Relaxed structures: CdMn2ZnTe4

A uniaxial stress strained CdMn2ZnTe4 along [11-20]. Positive strain is tensile. The atoms and the rest of the lattice relaxed, so that the only stress is the imposed one.

CdMn2ZnTe4 (R3m), -0.8% uniaxial strain along [11-20], spin-polarized, relaxed in PBE (VASP):
{"group": "Cm", "cell": {"a": 7.852, "b": 4.481, "c": 14.938, "beta": 99.85}, "sites": [["Cd", "2a", 0.0013, 0, 0.0026], ["Mn", "2a", 0.2484, 0, 0.7421], ["Mn", "2a", 0.2531, 0.5, 0.2569], ["Te", "2a", 0.0605, 0.5, 0.6822], ["Te", "2a", 0.0651, 0, 0.1965], ["Te", "2a", 0.3083, 0, 0.927], ["Te", "2a", 0.3135, 0.5, 0.4426], ["Zn", "2a", 0.4998, 0, 0.4999]]}

CdMn2ZnTe4 (R3m), +0.8% uniaxial strain along [11-20], spin-polarized, relaxed in PBE (VASP):
{"group": "Cm", "cell": {"a": 7.798, "b": 4.554, "c": 14.902, "beta": 100.3}, "sites": [["Cd", "2a", 0.4998, 0.5, 0.9978], ["Mn", "2a", 0.2491, 0, 0.7437], ["Mn", "2a", 0.2533, 0.5, 0.2583], ["Te", "2a", 0.185, 0, 0.5572], ["Te", "2a", 0.1902, 0.5, 0.0726], ["Te", "2a", 0.4343, 0.5, 0.803], ["Te", "2a", 0.4384, 0, 0.3172], ["Zn", "2a", 0.4999, 0, 0.5003]]}

CdMn2ZnTe4 (R3m), +1.6% uniaxial strain along [11-20], spin-polarized, relaxed in PBE (VASP):
{"group": "Cm", "cell": {"a": 7.77, "b": 4.59, "c": 14.884, "beta": 100.53}, "sites": [["Cd", "2a", 0.0004, 0, 0.998], ["Mn", "2a", 0.2499, 0, 0.744], ["Mn", "2a", 0.2543, 0.5, 0.2585], ["Te", "2a", 0.1843, 0, 0.5571], ["Te", "2a", 0.1896, 0.5, 0.0724], ["Te", "2a", 0.4338, 0.5, 0.8028], ["Te", "2a", 0.438, 0, 0.3169], ["Zn", "2a", 0.4998, 0, 0.5004]]}

CdMn2ZnTe4 (R3m), +1.6% uniaxial strain along [11-20], other dimensions held, spin-polarized, relaxed in PBE (VASP):
{"group": "Cm", "cell": {"a": 7.825, "b": 4.59, "c": 14.92, "beta": 100.07}, "sites": [["Cd", "2a", 0.4997, 0.5, 0.0019], ["Mn", "2a", 0.2456, 0, 0.7417], ["Mn", "2a", 0.2503, 0.5, 0.256], ["Te", "2a", 0.0615, 0.5, 0.6831], ["Te", "2a", 0.0662, 0, 0.1971], ["Te", "2a", 0.3105, 0, 0.9277], ["Te", "2a", 0.3158, 0.5, 0.4428], ["Zn", "2a", 0.0004, 0.5, 0.4997]]}
